Relaxed structures: C4H4As8

Hydrostatic pressure was applied to C4H4As8. The atoms and the lattice relaxed at each pressure.

C4H4As8 (P21/c), relaxed in r2SCAN+D3(BJ):
{"group": "P2_1/c", "cell": {"a": 9.491, "b": 6.211, "c": 12.428, "beta": 128.73}, "sites": [["As", "4e", 0.107, 0.5057, 0.4379], ["As", "4e", 0.2288, 0.0164, 0.1807], ["As", "4e", 0.2729, 0.6273, 0.2241], ["As", "4e", 0.4115, 0.6518, 0.4711], ["C", "4e", 0.0266, 0.5673, 0.1515], ["C", "4e", 0.1154, 0.1996, 0.4152], ["H", "4e", 0.0046, 0.1018, 0.6604], ["H", "4e", 0.2487, 0.1375, 0.4591]]}

C4H4As8 (P21/c), relaxed in rVV10:
{"group": "P2_1/c", "cell": {"a": 9.591, "b": 6.228, "c": 12.78, "beta": 128.96}, "sites": [["As", "4e", 0.104, 0.5075, 0.4352], ["As", "4e", 0.2371, 0.0187, 0.1798], ["As", "4e", 0.2788, 0.6205, 0.2227], ["As", "4e", 0.4128, 0.6577, 0.4673], ["C", "4e", 0.0304, 0.5636, 0.1517], ["C", "4e", 0.1109, 0.197, 0.4121], ["H", "4e", 0.0089, 0.1058, 0.6616], ["H", "4e", 0.2434, 0.1354, 0.4529]]}

C4H4As8 (P21/c), relaxed in r2SCAN+D3(BJ)-ATM:
{"group": "P2_1/c", "cell": {"a": 9.569, "b": 6.234, "c": 12.483, "beta": 129.04}, "sites": [["As", "4e", 0.1071, 0.5056, 0.4385], ["As", "4e", 0.2269, 0.016, 0.1808], ["As", "4e", 0.2709, 0.6283, 0.2244], ["As", "4e", 0.4116, 0.6506, 0.4718], ["C", "4e", 0.0257, 0.5685, 0.1513], ["C", "4e", 0.1156, 0.2006, 0.4159], ["H", "4e", 0.0037, 0.0999, 0.6602], ["H", "4e", 0.2485, 0.139, 0.4603]]}

C4H4As8 (P21/c), at 2 GPa, relaxed in r2SCAN+D3(BJ):
{"group": "P2_1/c", "cell": {"a": 8.735, "b": 5.973, "c": 11.818, "beta": 124.65}, "sites": [["As", "4e", 0.1143, 0.5066, 0.4372], ["As", "4e", 0.2514, 0.0221, 0.1819], ["As", "4e", 0.2868, 0.6167, 0.2171], ["As", "4e", 0.4052, 0.6616, 0.4618], ["C", "4e", 0.0309, 0.5571, 0.1538], ["C", "4e", 0.118, 0.1899, 0.4083], ["H", "4e", 0.0095, 0.119, 0.6644], ["H", "4e", 0.2539, 0.1204, 0.4457]]}

C4H4As8 (P21/c), at 2 GPa, relaxed in rVV10:
{"group": "P2_1/c", "cell": {"a": 8.919, "b": 6.005, "c": 12.161, "beta": 125.33}, "sites": [["As", "4e", 0.11, 0.5062, 0.4343], ["As", "4e", 0.2546, 0.022, 0.181], ["As", "4e", 0.2884, 0.6074, 0.2153], ["As", "4e", 0.4081, 0.6653, 0.459], ["C", "4e", 0.0323, 0.5516, 0.1536], ["C", "4e", 0.1147, 0.1858, 0.4065], ["H", "4e", 0.0115, 0.1239, 0.6658], ["H", "4e", 0.2492, 0.1185, 0.4409]]}

C4H4As8 (P21/c), at 2 GPa, relaxed in r2SCAN+D3(BJ)-ATM:
{"group": "P2_1/c", "cell": {"a": 8.775, "b": 5.99, "c": 11.857, "beta": 124.87}, "sites": [["As", "4e", 0.1138, 0.5065, 0.4373], ["As", "4e", 0.2502, 0.0217, 0.1821], ["As", "4e", 0.286, 0.6174, 0.2177], ["As", "4e", 0.4053, 0.6609, 0.4624], ["C", "4e", 0.0307, 0.5579, 0.1538], ["C", "4e", 0.1178, 0.1905, 0.4088], ["H", "4e", 0.0092, 0.1177, 0.6643], ["H", "4e", 0.2536, 0.1216, 0.4468]]}

C4H4As8 (P21/c), at 4 GPa, relaxed in r2SCAN+D3(BJ):
{"group": "P2_1/c", "cell": {"a": 8.503, "b": 5.838, "c": 11.601, "beta": 123.62}, "sites": [["As", "4e", 0.1188, 0.5057, 0.4387], ["As", "4e", 0.2607, 0.0243, 0.1839], ["As", "4e", 0.2908, 0.6095, 0.214], ["As", "4e", 0.4047, 0.6664, 0.4585], ["C", "4e", 0.0313, 0.5501, 0.1547], ["C", "4e", 0.1209, 0.1834, 0.407], ["H", "4e", 0.0112, 0.1297, 0.6675], ["H", "4e", 0.2579, 0.111, 0.4415]]}

C4H4As8 (P21/c), at 4 GPa, relaxed in rVV10:
{"group": "P2_1/c", "cell": {"a": 8.655, "b": 5.876, "c": 11.868, "beta": 124.06}, "sites": [["As", "4e", 0.1159, 0.505, 0.4366], ["As", "4e", 0.2647, 0.024, 0.184], ["As", "4e", 0.2906, 0.5997, 0.2114], ["As", "4e", 0.4061, 0.6693, 0.4556], ["C", "4e", 0.0307, 0.5449, 0.1541], ["C", "4e", 0.1195, 0.1797, 0.4055], ["H", "4e", 0.0114, 0.1339, 0.6688], ["H", "4e", 0.2551, 0.1098, 0.4365]]}

C4H4As8 (P21/c), at 4 GPa, relaxed in r2SCAN+D3(BJ)-ATM:
{"group": "P2_1/c", "cell": {"a": 8.528, "b": 5.855, "c": 11.621, "beta": 123.7}, "sites": [["As", "4e", 0.1183, 0.506, 0.4385], ["As", "4e", 0.2598, 0.0244, 0.1836], ["As", "4e", 0.2904, 0.6108, 0.2144], ["As", "4e", 0.4045, 0.6659, 0.4589], ["C", "4e", 0.0314, 0.5513, 0.1546], ["C", "4e", 0.1205, 0.1844, 0.4071], ["H", "4e", 0.0112, 0.1281, 0.6671], ["H", "4e", 0.2573, 0.1123, 0.4418]]}

C4H4As8 (P21/c), at 6 GPa, relaxed in r2SCAN+D3(BJ):
{"group": "P2_1/c", "cell": {"a": 8.372, "b": 5.748, "c": 11.436, "beta": 123.19}, "sites": [["As", "4e", 0.1199, 0.5055, 0.4385], ["As", "4e", 0.2648, 0.0259, 0.1849], ["As", "4e", 0.2937, 0.6049, 0.212], ["As", "4e", 0.406, 0.6696, 0.4571], ["C", "4e", 0.0322, 0.545, 0.155], ["C", "4e", 0.122, 0.1793, 0.4061], ["H", "4e", 0.013, 0.1372, 0.6691], ["H", "4e", 0.2598, 0.1055, 0.4388]]}

C4H4As8 (P21/c), at 6 GPa, relaxed in rVV10:
{"group": "P2_1/c", "cell": {"a": 8.516, "b": 5.79, "c": 11.671, "beta": 123.58}, "sites": [["As", "4e", 0.1179, 0.5033, 0.4367], ["As", "4e", 0.2686, 0.0247, 0.1856], ["As", "4e", 0.2922, 0.5942, 0.2085], ["As", "4e", 0.4067, 0.6718, 0.4538], ["C", "4e", 0.0306, 0.5391, 0.1541], ["C", "4e", 0.1218, 0.1745, 0.4049], ["H", "4e", 0.0122, 0.1419, 0.6703], ["H", "4e", 0.258, 0.1033, 0.434]]}

C4H4As8 (P21/c), at 6 GPa, relaxed in r2SCAN+D3(BJ)-ATM:
{"group": "P2_1/c", "cell": {"a": 8.392, "b": 5.761, "c": 11.457, "beta": 123.26}, "sites": [["As", "4e", 0.1196, 0.5054, 0.4384], ["As", "4e", 0.2641, 0.0259, 0.1848], ["As", "4e", 0.2933, 0.6057, 0.2122], ["As", "4e", 0.4057, 0.6691, 0.4573], ["C", "4e", 0.0322, 0.5457, 0.155], ["C", "4e", 0.1218, 0.1798, 0.4061], ["H", "4e", 0.0129, 0.1362, 0.6689], ["H", "4e", 0.2594, 0.1061, 0.4391]]}
